Relaxed structures: Zr3C

The outermost plane of Zr on both faces of a (11-20) film of Zr3C was replaced by Ti, Hf or Ta. The film has 20 atoms in its cell. They relaxed, at the in-plane lattice that an earlier step gave it.

A (11-20) film of Zr3C, about 8 Å thick, relaxed in PBEsol:
20
Lattice="8.2056 0.0001 0 -1.279 5.4634 0 0 0 19.4794" pbc="T T F"
C 4.103 0 6.584
Zr 2.473 1.382 6.553
Zr 4.454 4.082 6.553
Zr -0.64 2.732 6.95
C 3.463 2.732 8.011
Zr 5.149 1.201 8.133
Zr 1.777 4.262 8.133
Zr 0 0 8.19
C 4.103 0 9.74
Zr 2.429 1.543 9.74
Zr -0.64 2.732 9.74
Zr 4.498 3.92 9.74
Zr 0 0 11.289
Zr 5.149 1.201 11.346
Zr 1.777 4.262 11.346
C 3.463 2.732 11.469
Zr -0.64 2.732 12.529
C 4.103 0 12.896
Zr 2.473 1.382 12.926
Zr 4.454 4.082 12.926

A (11-20) film of Zr3C, about 8 Å thick, with Ti for the outermost Zr, relaxed in PBEsol:
20
Lattice="8.2056 0.0001 0 -1.279 5.4634 0 0 0 19.3732" pbc="T T F"
C 4.103 0 6.566
Ti 2.576 1.342 6.676
Ti 4.35 4.122 6.676
Zr -0.64 2.732 6.909
C 3.463 2.732 7.932
Zr 0 0 8.133
Zr 5.161 1.2 8.087
Zr 1.765 4.264 8.087
C 4.103 0 9.687
Zr 2.432 1.535 9.687
Zr -0.64 2.732 9.687
Zr 4.495 3.928 9.687
Zr 0 0 11.24
Zr 5.161 1.2 11.286
Zr 1.765 4.264 11.286
C 3.463 2.732 11.442
Zr -0.64 2.732 12.465
Ti 2.576 1.342 12.697
Ti 4.35 4.122 12.697
C 4.103 0 12.807

A (11-20) film of Zr3C, about 8 Å thick, with Hf for the outermost Zr, relaxed in PBEsol:
20
Lattice="8.2056 0.0001 0 -1.279 5.4634 0 0 0 19.3732" pbc="T T F"
C 4.103 0 6.528
Hf 2.469 1.373 6.551
Hf 4.457 4.091 6.551
Zr -0.64 2.732 6.856
C 3.463 2.732 7.945
Zr 0 0 8.138
Zr 5.16 1.198 8.076
Zr 1.766 4.265 8.076
C 4.103 0 9.687
Zr 2.434 1.546 9.687
Zr -0.64 2.732 9.687
Zr 4.493 3.917 9.687
Zr 0 0 11.236
Zr 5.16 1.198 11.298
Zr 1.766 4.265 11.298
C 3.463 2.732 11.428
Zr -0.64 2.732 12.517
C 4.103 0 12.845
Hf 2.469 1.373 12.823
Hf 4.457 4.091 12.823

A (11-20) film of Zr3C, about 8 Å thick, with Ta for the outermost Zr, relaxed in PBEsol:
20
Lattice="8.2056 0.0001 0 -1.279 5.4634 0 0 0 19.3732" pbc="T T F"
C 4.103 0 6.532
Ta 2.576 1.395 6.659
Zr -0.64 2.732 6.683
Ta 4.35 4.069 6.659
Zr 0 0 8.046
C 3.463 2.732 8.007
Zr 5.21 1.203 8.077
Zr 1.716 4.26 8.077
C 4.103 0 9.687
Zr 2.45 1.536 9.687
Zr -0.64 2.732 9.687
Zr 4.476 3.928 9.687
Zr 0 0 11.328
Zr 5.21 1.203 11.296
Zr 1.716 4.26 11.296
C 3.463 2.732 11.366
Ta 2.576 1.395 12.714
Zr -0.64 2.732 12.69
Ta 4.35 4.069 12.714
C 4.103 0 12.841
